Ba3Mg2Hf3Bi10 (Amm2)

This crystal was derived from Ba3Mg2Zr3Sb10 (Amm2; itself made from MgLa3Bi5 by substitution) by replacing Zr by Hf, then replacing Sb by Bi.

We optimised the atoms and lattice with plane-wave PBE in VASP, keeping the symmetry. We then ran r2SCAN+rVV10 (VASP) on the result. For comparison we relaxed it with the machine-learned potential PET-OMat-S.

Computing times, on virtual CPUs of a shared server
Method | k-points | One run
PBE (VASP) | 5×4×4 | 3.4 min on 16 CPUs
r2SCAN+rVV10 (VASP) | 5×4×4 | 10 min on 8 CPUs
PET-OMat-S | n/a | under 1 s on 1 CPU
One run is the wall time to compute the 18-atom cell from scratch, at fixed geometry with those k-points, plus any analysis of its bands, orbitals and charges, which differs between methods.

A machine-learned potential finds that this structure, once disturbed, distorts and gains at least 48 meV per atom. The density of states is a broadened average over interpolated bands, and can be 20% or more from the value at the Fermi level itself.

Method | Formation energy (eV/atom) | Volume per atom (Å³) | Density of states within 0.4 eV of E_F (states/eV per atom)
PBE | −0.237 | 30.81 | 0.61
PET-OMat-S | −0.208 | 30.93 | n/a
r2SCAN+rVV10 | n/a | n/a | 0.56

It has no band gap in PBE, and the states at the Fermi level are mainly Bi p and Hf d.

At 0 K, PET-OMat-S finds it unstable, with imaginary vibration at the zone centre (down to 36i cm⁻¹).

data_Ba3Mg2Hf3Bi10
_symmetry_space_group_name_H-M 'Amm2'
_symmetry_Int_Tables_number 38
_cell_length_a 6.759
_cell_length_b 17.246
_cell_length_c 9.516
_cell_angle_alpha 90
_cell_angle_beta 90
_cell_angle_gamma 90
loop_
_atom_site_label
_atom_site_fract_x
_atom_site_fract_y
_atom_site_fract_z
Mg1 0.2504 0 0.988
Hf1 0 0 0.4025
Hf2 0.5 0.2041 0.1945
Bi1 0.5 0.3526 0.3983
Bi2 0.2666 0.1639 0.4715
Bi3 0.5 0 0.2632
Bi4 0 0.1187 0.163
Bi5 0 0 0.7165
Ba1 0 0.3118 0.3045
Ba2 0.5 0 0.6353